Relaxed structures: CaTl3

Films of CaTl3 with (111) faces were cut to different thicknesses. Each has the bulk's composition, and bare surfaces. The in-plane lattice was held at the bulk's, and all atoms relaxed.

The (111) surface of CaTl3 (Pm-3m), 5.5 Å film, relaxed in r2SCAN:
8
Lattice="6.8212 0 0 -3.4106 5.9073 0 0 0 15.7506" pbc="T T F"
Tl 0 1.877 6.432
Tl -1.785 4.969 6.432
Tl 1.785 4.969 6.432
Ca 3.411 1.969 6.674
Ca 0 3.938 9.076
Tl 1.625 0.938 9.319
Tl 5.196 0.938 9.319
Tl 3.411 4.031 9.319

The (111) surface of CaTl3 (Pm-3m), 5.5 Å film, relaxed in PBEsol:
8
Lattice="6.7377 0 0 -3.3688 5.835 0 0 0 15.7506" pbc="T T F"
Tl 0 1.868 6.462
Tl -1.751 4.901 6.462
Tl 1.751 4.901 6.462
Ca 3.369 1.945 6.645
Ca 0 3.89 9.106
Tl 1.618 0.934 9.289
Tl 5.12 0.934 9.289
Tl 3.369 3.967 9.289

The (111) surface of CaTl3 (Pm-3m), 11.0 Å film, relaxed in r2SCAN:
16
Lattice="6.8212 0 0 -3.4106 5.9073 0 0 0 21.2519" pbc="T T F"
Tl 0 1.936 6.347
Tl -1.734 4.939 6.347
Tl 1.734 4.939 6.347
Ca 3.411 1.969 6.56
Tl 1.689 0.975 9.223
Tl 5.133 0.975 9.223
Tl 3.411 3.957 9.223
Ca 0 3.938 9.256
Ca 0 0 11.996
Tl -1.689 2.963 12.029
Tl 1.689 2.963 12.029
Tl 0 5.888 12.029
Ca 3.411 1.969 14.692
Tl 0 2.002 14.905
Tl -1.677 4.906 14.905
Tl 1.677 4.906 14.905

The (111) surface of CaTl3 (Pm-3m), 11.0 Å film, relaxed in PBEsol:
16
Lattice="6.7377 0 0 -3.3688 5.835 0 0 0 21.2519" pbc="T T F"
Tl 0 1.922 6.439
Tl -1.705 4.874 6.439
Tl 1.705 4.874 6.439
Ca 3.369 1.945 6.555
Tl 1.68 0.97 9.231
Tl 5.057 0.97 9.231
Tl 3.369 3.895 9.231
Ca 0 3.89 9.307
Ca 0 0 11.945
Tl -1.68 2.92 12.021
Tl 1.68 2.92 12.021
Tl 0 5.83 12.021
Ca 3.369 1.945 14.697
Tl 0 1.968 14.813
Tl -1.664 4.851 14.813
Tl 1.664 4.851 14.813

The (111) surface of CaTl3 (Pm-3m), 16.5 Å film, relaxed in r2SCAN:
24
Lattice="6.8212 0 0 -3.4106 5.9073 0 0 0 26.7532" pbc="T T F"
Tl 0 1.952 6.341
Tl -1.72 4.932 6.341
Tl 1.72 4.932 6.341
Ca 3.411 1.969 6.574
Tl 1.683 0.971 9.217
Tl 5.139 0.971 9.217
Tl 3.411 3.964 9.217
Ca 0 3.938 9.286
Ca 0 0 12.025
Tl 3.411 0.012 11.993
Tl 1.716 2.948 11.993
Tl 5.106 2.948 11.993
Ca 3.411 1.969 14.728
Tl 0 1.957 14.76
Tl -1.716 4.929 14.76
Tl 1.716 4.929 14.76
Tl 1.728 0.998 17.536
Tl 5.093 0.998 17.536
Ca 0 3.938 17.467
Tl 3.411 3.912 17.536
Ca 0 0 20.179
Tl 3.411 0.017 20.412
Tl 1.72 2.945 20.412
Tl 5.101 2.945 20.412

The (111) surface of CaTl3 (Pm-3m), 16.5 Å film, relaxed in PBEsol:
24
Lattice="6.7377 0 0 -3.3688 5.835 0 0 0 26.7532" pbc="T T F"
Tl 0 1.934 6.461
Tl -1.694 4.868 6.461
Tl 1.694 4.868 6.461
Ca 3.369 1.945 6.614
Tl 1.67 0.964 9.261
Tl 5.067 0.964 9.261
Tl 3.369 3.906 9.261
Ca 0 3.89 9.352
Ca 0 0 12.019
Tl 3.369 0.014 12.022
Tl 1.697 2.91 12.022
Tl 5.041 2.91 12.022
Tl 0 1.931 14.732
Ca 3.369 1.945 14.734
Tl -1.697 4.87 14.732
Tl 1.697 4.87 14.732
Ca 0 3.89 17.402
Tl 1.698 0.981 17.492
Tl 5.039 0.981 17.492
Tl 3.369 3.874 17.492
Ca 0 0 20.139
Tl 3.369 0.011 20.292
Tl 1.694 2.912 20.292
Tl 5.043 2.912 20.292

The (111) surface of CaTl3 (Pm-3m), 22.0 Å film, relaxed in r2SCAN:
32
Lattice="6.8212 0 0 -3.4106 5.9073 0 0 0 32.2545" pbc="T T F"
Tl 0 1.932 6.306
Tl -1.737 4.941 6.306
Tl 1.737 4.941 6.306
Ca 3.411 1.969 6.526
Tl 1.672 0.965 9.162
Tl 5.149 0.965 9.162
Ca 0 3.938 9.218
Tl 3.411 3.977 9.162
Tl 3.411 0.017 11.94
Tl 1.72 2.945 11.94
Tl 5.101 2.945 11.94
Ca 0 0 12.004
Tl 0 1.975 14.747
Ca 3.411 1.969 14.727
Tl -1.7 4.92 14.747
Tl 1.7 4.92 14.747
Tl 1.711 0.988 17.508
Tl 5.111 0.988 17.508
Ca 0 3.938 17.527
Tl 3.411 3.932 17.508
Ca 0 0 20.25
Tl -1.691 2.962 20.315
Tl 1.691 2.962 20.315
Tl 0 5.89 20.315
Ca 3.411 1.969 23.037
Tl 0 1.931 23.093
Tl -1.739 4.942 23.093
Tl 1.739 4.942 23.093
Ca 0 3.938 25.728
Tl 1.673 0.966 25.948
Tl 5.148 0.966 25.948
Tl 3.411 3.975 25.948

The (111) surface of CaTl3 (Pm-3m), 22.0 Å film, relaxed in PBEsol:
32
Lattice="6.7377 0 0 -3.3688 5.835 0 0 0 32.2545" pbc="T T F"
Tl 0 1.915 6.443
Tl -1.71 4.877 6.443
Tl 1.71 4.877 6.443
Ca 3.369 1.945 6.601
Tl 1.663 0.96 9.242
Tl 5.075 0.96 9.242
Tl 3.369 3.915 9.242
Ca 0 3.89 9.314
Ca 0 0 12.038
Tl 3.369 0.016 12.002
Tl 1.698 2.91 12.002
Tl 5.039 2.91 12.002
Tl 0 1.948 14.756
Ca 3.369 1.945 14.758
Tl -1.681 4.861 14.756
Tl 1.681 4.861 14.756
Tl 1.687 0.974 17.498
Tl 5.05 0.974 17.498
Ca 0 3.89 17.497
Tl 3.369 3.887 17.498
Ca 0 0 20.216
Tl -1.671 2.925 20.253
Tl 1.671 2.925 20.253
Tl 0 5.819 20.253
Ca 3.369 1.945 22.941
Tl 0 1.92 23.012
Tl -1.706 4.875 23.012
Tl 1.706 4.875 23.012
Ca 0 3.89 25.654
Tl 1.659 0.958 25.812
Tl 5.079 0.958 25.812
Tl 3.369 3.92 25.812
